Relaxed structures: SnO2

In SnO2, every Sn atom was replaced by Ti or Hf. Each began in the structure of SnO2, and the atoms and the lattice relaxed within its symmetry.

TiO2 (Pa-3), held on the lattice of SnO2, relaxed in PBEsol (VASP):
{"group": "Pa-3", "cell": {"a": 5.117}, "sites": [["O", "8c", 0.1635, 0.6635, 0.8365], ["Ti", "4a", 0, 0, 0]]}
